Relaxed structures: Sc2SSe2

The amount of As in Sc2SSe2 was varied, by putting it in place of one Se atom in cells of 60, 40 and 25 atoms. In each cell the atoms and the lattice relaxed.

Sc2SSe2 (Immm), relaxed in r2SCAN+rVV10:
{"group": "Immm", "cell": {"a": 3.719, "b": 5.38, "c": 11.403}, "sites": [["S", "2b", 0, 0.5, 0.5], ["Sc", "4i", 0, 0, 0.158], ["Se", "4j", 0, 0.5, 0.1739]]}

Sc2SSe2 (Immm), relaxed in HSE12s:
{"group": "Immm", "cell": {"a": 3.726, "b": 5.389, "c": 11.556}, "sites": [["S", "2b", 0, 0.5, 0.5], ["Sc", "4i", 0, 0, 0.1564], ["Se", "4j", 0, 0.5, 0.1785]]}

Sc2SSe2 (Immm), relaxed in HSE06:
{"group": "Immm", "cell": {"a": 3.725, "b": 5.393, "c": 11.546}, "sites": [["S", "2b", 0, 0.5, 0.5], ["Sc", "4i", 0, 0, 0.1567], ["Se", "4j", 0, 0.5, 0.1778]]}

As substituting for Se in Sc2SSe2 (Immm), 4.17% As, relaxed in r2SCAN (doubtful: the k-mesh, or the interpolation on it, may be too coarse):
{"group": "Fmm2", "cell": {"a": 10.793, "b": 22.341, "c": 23.07}, "sites": [["As", "4a", 0, 0, 0.6641], ["S", "4a", 0, 0, 0.0001], ["S", "4a", 0, 0, 0.499], ["S", "8b", 0.25, 0.25, 0.25], ["S", "8c", 0, 0.1666, 0.4998], ["S", "8c", 0, 0.1669, 0.0002], ["S", "16e", 0.2492, 0.0837, 0.2502], ["Sc", "8c", 0, 0.0818, 0.5782], ["Sc", "8c", 0, 0.083, 0.0789], ["Sc", "8c", 0, 0.0833, 0.4214], ["Sc", "8c", 0, 0.0834, 0.9217], ["Sc", "8c", 0, 0.2494, 0.5781], ["Sc", "8c", 0, 0.2499, 0.4215], ["Sc", "8d", 0.2467, 0, 0.6709], ["Sc", "8d", 0.25, 0, 0.8282], ["Sc", "16e", 0.2499, 0.1665, 0.1718], ["Sc", "16e", 0.25, 0.1666, 0.3285], ["Se", "4a", 0, 0, 0.1618], ["Se", "4a", 0, 0, 0.3379], ["Se", "4a", 0, 0, 0.8385], ["Se", "8b", 0.25, 0.25, 0.0884], ["Se", "8b", 0.25, 0.25, 0.4118], ["Se", "8c", 0, 0.1656, 0.662], ["Se", "8c", 0, 0.1667, 0.8384], ["Se", "8c", 0, 0.1668, 0.3381], ["Se", "8c", 0, 0.1673, 0.1619], ["Se", "16e", 0.2496, 0.084, 0.0878], ["Se", "16e", 0.2499, 0.0833, 0.9116]]}

As substituting for Se in Sc2SSe2 (Immm), 4.17% As, relaxed in PBEsol (doubtful: the k-mesh, or the interpolation on it, may be too coarse):
{"group": "Fmm2", "cell": {"a": 10.688, "b": 22.042, "c": 22.576}, "sites": [["As", "4a", 0, 0, 0.8337], ["S", "4a", 0, 0, 0.0005], ["S", "4a", 0, 0, 0.5], ["S", "8b", 0.25, 0.25, 0.25], ["S", "8c", 0, 0.1665, 0], ["S", "8c", 0, 0.1668, 0.4999], ["S", "16e", 0.2497, 0.0836, 0.25], ["Sc", "8c", 0, 0.0822, 0.9203], ["Sc", "8c", 0, 0.083, 0.4203], ["Sc", "8c", 0, 0.0832, 0.0789], ["Sc", "8c", 0, 0.0834, 0.5791], ["Sc", "8c", 0, 0.2495, 0.921], ["Sc", "8c", 0, 0.2499, 0.0791], ["Sc", "8d", 0.2467, 0, 0.8304], ["Sc", "8d", 0.2499, 0, 0.1712], ["Sc", "16e", 0.2499, 0.1665, 0.1709], ["Sc", "16e", 0.25, 0.1666, 0.3291], ["Se", "4a", 0, 0, 0.1644], ["Se", "4a", 0, 0, 0.3356], ["Se", "4a", 0, 0, 0.6643], ["Se", "8b", 0.25, 0.25, 0.0858], ["Se", "8b", 0.25, 0.25, 0.4143], ["Se", "8c", 0, 0.1665, 0.8352], ["Se", "8c", 0, 0.1666, 0.1642], ["Se", "8c", 0, 0.1668, 0.6641], ["Se", "8c", 0, 0.167, 0.3355], ["Se", "16e", 0.2496, 0.0842, 0.4149], ["Se", "16e", 0.2499, 0.0832, 0.5859]]}

As substituting for Se in Sc2SSe2 (Immm), 4.17% As, relaxed in r2SCAN+rVV10 (doubtful: the k-mesh, or the interpolation on it, may be too coarse):
{"group": "Fmm2", "cell": {"a": 10.759, "b": 22.26, "c": 22.818}, "sites": [["As", "4a", 0, 0, 0.8346], ["S", "4a", 0, 0, 0.0008], ["S", "4a", 0, 0, 0.4999], ["S", "8b", 0.25, 0.25, 0.25], ["S", "8c", 0, 0.1666, 0.0001], ["S", "8c", 0, 0.1668, 0.4999], ["S", "16e", 0.2493, 0.0836, 0.2499], ["Sc", "8c", 0, 0.082, 0.9209], ["Sc", "8c", 0, 0.083, 0.4206], ["Sc", "8c", 0, 0.0833, 0.0789], ["Sc", "8c", 0, 0.0834, 0.5788], ["Sc", "8c", 0, 0.2495, 0.9214], ["Sc", "8c", 0, 0.2499, 0.0789], ["Sc", "8d", 0.2466, 0, 0.8298], ["Sc", "8d", 0.2499, 0, 0.1714], ["Sc", "16e", 0.2499, 0.1666, 0.3288], ["Sc", "16e", 0.2499, 0.1666, 0.1711], ["Se", "4a", 0, 0, 0.1634], ["Se", "4a", 0, 0, 0.3367], ["Se", "4a", 0, 0, 0.663], ["Se", "8b", 0.25, 0.25, 0.0869], ["Se", "8b", 0.25, 0.25, 0.4131], ["Se", "8c", 0, 0.1661, 0.8365], ["Se", "8c", 0, 0.1667, 0.663], ["Se", "8c", 0, 0.1667, 0.1632], ["Se", "8c", 0, 0.1672, 0.3367], ["Se", "16e", 0.2496, 0.084, 0.4137], ["Se", "16e", 0.2499, 0.0833, 0.5869]]}

As substituting for Se in Sc2SSe2 (Immm), 4.17% As, relaxed in HSE06 (doubtful: the cells may be in different spin or electronic states, so their differences needn't come from the stated change):
{"group": "Fmm2", "cell": {"a": 10.788, "b": 22.238, "c": 23.192}, "sites": [["As", "4a", 0, 0, 0.6654], ["S", "4a", 0, 0, 0.0001], ["S", "4a", 0, 0, 0.4983], ["S", "8b", 0.25, 0.25, 0.25], ["S", "8c", 0, 0.1664, 0.4997], ["S", "8c", 0, 0.1672, 0.0003], ["S", "16e", 0.2486, 0.0837, 0.2503], ["Sc", "8c", 0, 0.0815, 0.5765], ["Sc", "8c", 0, 0.0831, 0.0786], ["Sc", "8c", 0, 0.0834, 0.922], ["Sc", "8c", 0, 0.0835, 0.4208], ["Sc", "8c", 0, 0.2491, 0.5778], ["Sc", "8c", 0, 0.25, 0.9217], ["Sc", "8d", 0.2477, 0, 0.6716], ["Sc", "8d", 0.2498, 0, 0.8281], ["Sc", "16e", 0.2495, 0.1664, 0.1722], ["Sc", "16e", 0.25, 0.1666, 0.8283], ["Se", "4a", 0, 0, 0.161], ["Se", "4a", 0, 0, 0.3384], ["Se", "4a", 0, 0, 0.8394], ["Se", "8b", 0.25, 0.25, 0.0894], ["Se", "8b", 0.25, 0.25, 0.411], ["Se", "8c", 0, 0.1634, 0.6613], ["Se", "8c", 0, 0.1666, 0.8392], ["Se", "8c", 0, 0.1671, 0.3387], ["Se", "8c", 0, 0.1679, 0.1611], ["Se", "16e", 0.2498, 0.0839, 0.0887], ["Se", "16e", 0.25, 0.0833, 0.411]]}

As substituting for Se in Sc2SSe2 (Immm), 6.25% As, relaxed in r2SCAN (doubtful: the cells may be in different spin or electronic states, so their differences needn't come from the stated change):
40
Lattice="1.857 -8.1004 5.7861 -1.857 8.1004 5.7861 -9.2741 -2.6977 5.7861" pbc="T T T"
Sc -0.002 -0.004 1.817
Se -1.877 0.003 3.742
Sc -1.85 -2.692 3.982
Sc -1.858 2.707 3.954
S -7.416 -2.714 5.795
S -3.709 -2.699 5.789
S -0.003 -2.684 5.795
S -3.704 2.703 5.78
Sc -1.871 -8.101 7.595
Sc -5.571 -2.706 7.604
Sc -1.848 -2.692 7.604
Sc -5.548 2.703 7.595
Sc -1.818 2.705 7.573
Se -5.556 -5.398 7.827
Se -1.866 -5.404 7.825
Se -9.275 0.002 7.816
Se -5.552 0.006 7.825
Se -1.862 0 7.827
Se -5.566 5.401 7.841
Se -1.865 5.405 7.828
Se -3.766 -8.101 9.536
Se -7.425 -2.694 9.526
Se -3.709 -2.699 9.531
Se 0.007 -2.704 9.526
Se -7.398 2.7 9.528
Se -3.653 2.703 9.536
As -7.418 -8.098 9.605
Sc -7.418 -0.005 9.74
Sc -7.417 -5.432 9.757
Sc -3.711 -5.395 9.761
Sc -3.708 -0.003 9.761
Sc -7.425 5.394 9.768
S -9.275 0.002 11.54
S -5.547 -5.387 11.584
S -5.572 0 11.566
S -1.872 -0.011 11.584
Sc -7.417 -5.394 13.389
Sc -7.457 -0.002 13.359
Se -7.41 -2.702 13.614
Sc -9.275 -2.664 15.544

As substituting for Se in Sc2SSe2 (Immm), 6.25% As, relaxed in PBEsol:
40
Lattice="1.8307 -8.0231 5.6631 -1.8307 8.0231 5.6631 -9.148 -2.673 5.6631" pbc="T T T"
Sc -0.002 -0.004 1.793
Se -1.848 0.003 3.72
Sc -1.827 -2.668 3.877
Sc -1.828 2.681 3.861
S -7.316 -2.682 5.668
S -3.659 -2.674 5.665
S -0.002 -2.666 5.668
S -3.651 2.678 5.66
Sc -1.799 2.678 7.445
Sc -1.844 -8.023 7.451
Sc -5.496 -2.681 7.458
Sc -1.822 -2.666 7.458
Sc -5.474 2.675 7.451
Se -1.836 -5.351 7.603
Se -5.476 -5.346 7.602
Se -9.148 0.001 7.591
Se -5.482 0.003 7.603
Se -1.842 -0.002 7.602
Se -5.49 5.349 7.614
Se -1.841 5.354 7.602
Se -3.698 -8.024 9.392
Se -7.325 -2.672 9.38
Se -3.659 -2.674 9.384
Se 0.007 -2.676 9.38
Se -7.301 2.673 9.383
Se -3.62 2.676 9.392
As -7.318 -8.022 9.451
Sc -7.316 -5.377 9.524
Sc -3.656 -5.345 9.536
Sc -7.321 -0.005 9.524
Sc -3.662 -0.003 9.536
Sc -7.322 5.343 9.54
S -5.475 -5.342 11.333
S -9.148 0.001 11.302
S -5.498 -0.003 11.323
S -1.843 -0.005 11.333
Sc -7.316 -5.344 13.119
Sc -7.349 -0.002 13.108
Se -7.307 -2.678 13.265
Sc -9.15 -2.644 15.187

As substituting for Se in Sc2SSe2 (Immm), 6.25% As, relaxed in r2SCAN+rVV10 (doubtful: the cells may be in different spin or electronic states, so their differences needn't come from the stated change):
40
Lattice="1.8495 -8.0756 5.7286 -1.8495 8.0756 5.7286 -9.2393 -2.69 5.7286" pbc="T T T"
Sc -0.002 -0.004 1.808
Se -1.87 0.003 3.736
Sc -1.844 -2.683 3.931
Sc -1.85 2.699 3.906
S -7.388 -2.706 5.737
S -3.695 -2.691 5.731
S -0.002 -2.676 5.737
S -3.69 2.694 5.723
Sc -1.863 -8.076 7.529
Sc -5.55 -2.698 7.538
Sc -1.841 -2.684 7.538
Sc -5.527 2.694 7.529
Sc -1.813 2.696 7.511
Se -5.535 -5.381 7.718
Se -1.858 -5.387 7.716
Se -9.24 0.002 7.708
Se -5.532 0.005 7.716
Se -1.856 -0.001 7.718
Se -5.545 5.385 7.731
Se -1.858 5.388 7.719
As -7.39 -8.074 9.541
Se -3.75 -8.076 9.473
Se -7.397 -2.687 9.462
Se -3.695 -2.691 9.467
Se 0.007 -2.695 9.462
Se -7.37 2.691 9.464
Se -3.641 2.694 9.473
Sc -7.389 -5.413 9.649
Sc -7.391 -0.005 9.635
Sc -3.696 -5.378 9.653
Sc -3.695 -0.004 9.653
Sc -7.396 5.377 9.66
S -9.24 0.002 11.425
S -5.527 -5.371 11.468
S -5.551 -0.001 11.451
S -1.864 -0.011 11.468
Sc -7.428 -0.003 13.239
Sc -7.389 -5.379 13.265
Se -7.382 -2.695 13.448
Sc -9.241 -2.659 15.377

As substituting for Se in Sc2SSe2 (Immm), 6.25% As, relaxed in HSE06 (doubtful: the cells may be in different spin or electronic states, so their differences needn't come from the stated change):
40
Lattice="1.8489 -8.0935 5.8095 -1.8489 8.0935 5.8095 -9.2438 -2.6977 5.8095" pbc="T T T"
Sc -0.005 -0.005 1.819
Se -1.88 0.002 3.74
Sc -1.844 -2.689 4.006
Sc -1.853 2.704 3.965
S -7.393 -2.717 5.821
S -3.697 -2.698 5.813
S -0.002 -2.678 5.821
S -3.689 2.7 5.801
Sc -1.872 -8.096 7.62
Sc -5.553 -2.705 7.63
Sc -1.842 -2.69 7.63
Sc -5.523 2.7 7.62
Sc -1.808 2.699 7.583
Se -5.542 -5.395 7.876
Se -1.866 -5.402 7.871
Se -9.244 0 7.859
Se -5.529 0.007 7.871
Se -1.853 -0.001 7.876
Se -5.546 5.396 7.896
Se -1.856 5.397 7.883
Se -7.404 -2.691 9.547
Se 0.009 -2.704 9.547
Se -7.364 2.696 9.549
Se -3.782 -8.096 9.557
Se -3.697 -2.698 9.551
Se -3.613 2.7 9.557
As -7.395 -8.093 9.654
Sc -7.392 -5.422 9.807
Sc -3.703 -5.39 9.805
Sc -7.391 -0.006 9.775
Sc -3.692 -0.005 9.805
Sc -7.4 5.387 9.816
S -5.525 -5.374 11.635
S -9.244 0 11.577
S -5.555 -0.002 11.61
S -1.87 -0.021 11.635
Sc -7.39 -5.39 13.438
Sc -7.436 -0.001 13.393
Se -7.388 -2.699 13.692
Sc -9.247 -2.672 15.616

As substituting for Se in Sc2SSe2 (Immm), 10% As, spin-polarized, relaxed in r2SCAN:
25
Lattice="5.5549 2.7035 -5.7919 5.5549 2.7035 5.7919 7.4078 -5.4097 0" pbc="T T T"
Sc 12.948 -2.711 -3.97
Se 9.247 -0.003 -3.757
Se 11.029 -2.705 -2.046
Se 7.39 2.716 -2.048
Se 11.127 2.69 -2.048
As 7.407 -2.705 -1.915
Sc 3.704 -0.001 -1.804
Sc 7.405 -0.001 -1.813
Sc 11.1 0.005 -1.843
Sc 14.824 -0.009 -1.843
S 1.85 -0.023 0.015
S 5.557 0.022 0.015
S 9.274 0.021 0.001
S 12.962 -0.002 -0.036
S 16.651 -0.025 0.001
Sc 3.704 -0.001 1.825
Sc 7.422 0.003 1.822
Sc 11.146 0.002 1.769
Sc 14.779 -0.006 1.769
Se 7.407 -2.705 2.035
Se 11.123 -2.705 2.035
Se 7.415 2.696 2.056
Se 11.102 2.71 2.056
Se 9.341 -0.002 3.746
Sc 5.557 2.704 3.979

As substituting for Se in Sc2SSe2 (Immm), 10% As, spin-polarized, relaxed in PBEsol (doubtful):
25
Lattice="5.4734 2.6743 -5.6657 5.4734 2.6743 5.6657 7.3008 -5.3547 0" pbc="T T T"
Sc 12.763 -2.684 -3.874
Se 9.128 0 -3.736
As 7.3 -2.679 -1.87
Se 10.904 -2.68 -1.93
Se 7.283 2.675 -1.942
Se 10.963 2.671 -1.942
Sc 3.65 -0.001 -1.78
Sc 7.302 -0.026 -1.803
Sc 10.947 0.005 -1.803
Sc 14.6 -0.014 -1.803
S 1.823 -0.008 0.008
S 5.476 0.006 0.008
S 9.136 0.001 0.001
S 12.773 -0.004 -0.025
S 16.411 -0.01 0.001
Sc 3.65 -0.001 1.801
Sc 7.311 0.001 1.792
Sc 10.976 -0.002 1.777
Sc 14.571 -0.006 1.777
Se 7.3 -2.679 1.93
Se 10.946 -2.683 1.93
Se 7.312 2.667 1.942
Se 10.934 2.679 1.942
Se 9.169 -0.003 3.735
Sc 12.771 -2.657 3.862

As substituting for Se in Sc2SSe2 (Immm), 10% As, spin-polarized, relaxed in r2SCAN+rVV10:
25
Lattice="5.5343 2.6951 -5.7353 5.5343 2.6951 5.7353 7.3801 -5.3923 0" pbc="T T T"
Sc 12.9 -2.701 -3.922
Se 9.215 -0.001 -3.751
Se 10.991 -2.696 -1.995
Se 7.362 2.707 -1.999
Se 11.086 2.682 -1.999
As 7.38 -2.697 -1.866
Sc 3.69 0 -1.795
Sc 7.378 -0.001 -1.807
Sc 11.06 0.005 -1.833
Sc 14.768 -0.008 -1.833
S 1.843 -0.025 0.014
S 5.537 0.024 0.014
S 9.239 0.022 0
S 12.914 -0.001 -0.036
S 16.59 -0.025 0
Sc 3.69 0 1.816
Sc 7.394 0.003 1.813
Sc 11.103 0.002 1.765
Sc 14.725 -0.005 1.765
Se 7.38 -2.697 1.987
Se 11.079 -2.697 1.985
Se 7.389 2.687 2.005
Se 11.059 2.702 2.005
Se 9.303 -0.002 3.74
Sc 5.536 2.695 3.928
